Relaxed structures: BaPdCuGa

In BaPdCuGa, every Cu atom was replaced by Li, Mn, Ag or Au. Each began in the structure of BaPdCuGa, and the atoms and the lattice relaxed within its symmetry.

BaPdCuGa (R3m), relaxed in r2SCAN (our DFT code):
{"group": "R3m", "cell": {"a": 4.375, "c": 16.917}, "sites": [["Ba", "3a", 0, 0, 0], ["Cu", "3a", 0, 0, 0.8127], ["Ga", "3a", 0, 0, 0.5039], ["Pd", "3a", 0, 0, 0.1909]]}

BaPdCuGa (R3m), relaxed in PBEsol (our DFT code):
{"group": "R3m", "cell": {"a": 4.345, "c": 16.602}, "sites": [["Ba", "3a", 0, 0, 0.0001], ["Cu", "3a", 0, 0, 0.8118], ["Ga", "3a", 0, 0, 0.504], ["Pd", "3a", 0, 0, 0.1916]]}

BaPdCuGa (R3m), relaxed in optPBE-vdW (VASP):
{"group": "R3m", "cell": {"a": 4.436, "c": 16.836}, "sites": [["Ba", "3a", 0, 0, 0.0001], ["Cu", "3a", 0, 0, 0.8088], ["Ga", "3a", 0, 0, 0.5047], ["Pd", "3a", 0, 0, 0.194]]}

BaPdCuGa (R3m), relaxed in HSE06 (our DFT code):
{"group": "R3m", "cell": {"a": 4.432, "c": 16.818}, "sites": [["Ba", "3a", 0, 0, 0.9989], ["Cu", "3a", 0, 0, 0.8128], ["Ga", "3a", 0, 0, 0.5066], ["Pd", "3a", 0, 0, 0.1892]]}

BaPdCuGa (R3m), relaxed in LDA (SIESTA):
{"group": "R3m", "cell": {"a": 4.303, "c": 16.292}, "sites": [["Ba", "3a", 0, 0, 0.9993], ["Cu", "3a", 0, 0, 0.1896], ["Ga", "3a", 0, 0, 0.497], ["Pd", "3a", 0, 0, 0.8066]]}

BaPdLiGa (R3m), relaxed in PBEsol (our DFT code):
{"group": "R3m", "cell": {"a": 4.445, "c": 16.616}, "sites": [["Ba", "3a", 0, 0, 0.0057], ["Ga", "3a", 0, 0, 0.4851], ["Li", "3a", 0, 0, 0.1907], ["Pd", "3a", 0, 0, 0.811]]}

BaPdLiGa (R3m), relaxed in optPBE-vdW (VASP):
{"group": "R3m", "cell": {"a": 4.527, "c": 16.946}, "sites": [["Ba", "3a", 0, 0, 0.0051], ["Ga", "3a", 0, 0, 0.4868], ["Li", "3a", 0, 0, 0.1897], ["Pd", "3a", 0, 0, 0.8109]]}

BaPdLiGa (R3m), relaxed in LDA (SIESTA):
{"group": "R3m", "cell": {"a": 4.408, "c": 16.235}, "sites": [["Ba", "3a", 0, 0, 0.9945], ["Ga", "3a", 0, 0, 0.5151], ["Li", "3a", 0, 0, 0.8085], ["Pd", "3a", 0, 0, 0.1894]]}

BaPdMnGa (R3m), spin-polarized, relaxed in PBEsol (our DFT code):
{"group": "R3m", "cell": {"a": 4.411, "c": 16.771}, "sites": [["Ba", "3a", 0, 0, 0.9999], ["Ga", "3a", 0, 0, 0.5038], ["Mn", "3a", 0, 0, 0.8151], ["Pd", "3a", 0, 0, 0.1886]]}

BaPdMnGa (R3m), spin-polarized, relaxed in optPBE-vdW (VASP):
{"group": "R3m", "cell": {"a": 4.491, "c": 17.056}, "sites": [["Ba", "3a", 0, 0, 0.0002], ["Ga", "3a", 0, 0, 0.503], ["Mn", "3a", 0, 0, 0.8133], ["Pd", "3a", 0, 0, 0.1909]]}

BaPdMnGa (R3m), spin-polarized, relaxed in LDA (SIESTA):
{"group": "R3m", "cell": {"a": 4.343, "c": 16.418}, "sites": [["Ba", "3a", 0, 0, 0.0004], ["Ga", "3a", 0, 0, 0.5015], ["Mn", "3a", 0, 0, 0.815], ["Pd", "3a", 0, 0, 0.1906]]}

BaPdAgGa (R3m), relaxed in PBEsol (our DFT code):
{"group": "R3m", "cell": {"a": 4.469, "c": 16.789}, "sites": [["Ag", "3a", 0, 0, 0.8019], ["Ba", "3a", 0, 0, 0.9974], ["Ga", "3a", 0, 0, 0.5135], ["Pd", "3a", 0, 0, 0.1947]]}

BaPdAgGa (R3m), relaxed in optPBE-vdW (VASP):
{"group": "R3m", "cell": {"a": 4.568, "c": 17.048}, "sites": [["Ag", "3a", 0, 0, 0.2016], ["Ba", "3a", 0, 0, 0.0035], ["Ga", "3a", 0, 0, 0.4836], ["Pd", "3a", 0, 0, 0.8038]]}

BaPdAuGa (R3m), relaxed in PBEsol (our DFT code):
{"group": "R3m", "cell": {"a": 4.452, "c": 16.712}, "sites": [["Au", "3a", 0, 0, 0.1995], ["Ba", "3a", 0, 0, 0.0005], ["Ga", "3a", 0, 0, 0.4901], ["Pd", "3a", 0, 0, 0.8024]]}

BaPdAuGa (R3m), relaxed in optPBE-vdW (VASP):
{"group": "R3m", "cell": {"a": 4.548, "c": 16.949}, "sites": [["Au", "3a", 0, 0, 0.2036], ["Ba", "3a", 0, 0, 0.0013], ["Ga", "3a", 0, 0, 0.487], ["Pd", "3a", 0, 0, 0.8006]]}

BaPdAuGa (R3m), relaxed in HSE06 (our DFT code):
{"group": "R3m", "cell": {"a": 4.524, "c": 16.918}, "sites": [["Au", "3a", 0, 0, 0.1971], ["Ba", "3a", 0, 0, 0.9998], ["Ga", "3a", 0, 0, 0.4918], ["Pd", "3a", 0, 0, 0.8038]]}

BaPdAuGa (R3m), relaxed in LDA (SIESTA):
{"group": "R3m", "cell": {"a": 4.419, "c": 16.407}, "sites": [["Au", "3a", 0, 0, 0.2012], ["Ba", "3a", 0, 0, 0.0004], ["Ga", "3a", 0, 0, 0.4898], ["Pd", "3a", 0, 0, 0.8012]]}

BaPdAuGa (R3m), held on the lattice of BaPdCuGa, relaxed in r2SCAN (our DFT code):
{"group": "R3m", "cell": {"a": 4.375, "c": 16.914}, "sites": [["Au", "3a", 0, 0, 0.202], ["Ba", "3a", 0, 0, 0.0007], ["Ga", "3a", 0, 0, 0.4906], ["Pd", "3a", 0, 0, 0.7992]]}

BaPdAuGa (R3m), held on the lattice of BaPdCuGa, relaxed in PBEsol (our DFT code):
{"group": "R3m", "cell": {"a": 4.345, "c": 16.602}, "sites": [["Au", "3a", 0, 0, 0.7974], ["Ba", "3a", 0, 0, 0.9991], ["Ga", "3a", 0, 0, 0.5095], ["Pd", "3a", 0, 0, 0.2014]]}

BaPdAuGa (R3m), held on the lattice of BaPdCuGa, relaxed in optPBE-vdW (VASP):
{"group": "R3m", "cell": {"a": 4.436, "c": 16.836}, "sites": [["Au", "3a", 0, 0, 0.206], ["Ba", "3a", 0, 0, 0.0014], ["Ga", "3a", 0, 0, 0.488], ["Pd", "3a", 0, 0, 0.797]]}

BaPdAuGa (R3m), held on the lattice of BaPdCuGa, relaxed in LDA (SIESTA):
{"group": "R3m", "cell": {"a": 4.303, "c": 16.294}, "sites": [["Au", "3a", 0, 0, 0.2046], ["Ba", "3a", 0, 0, 0.001], ["Ga", "3a", 0, 0, 0.49], ["Pd", "3a", 0, 0, 0.7969]]}
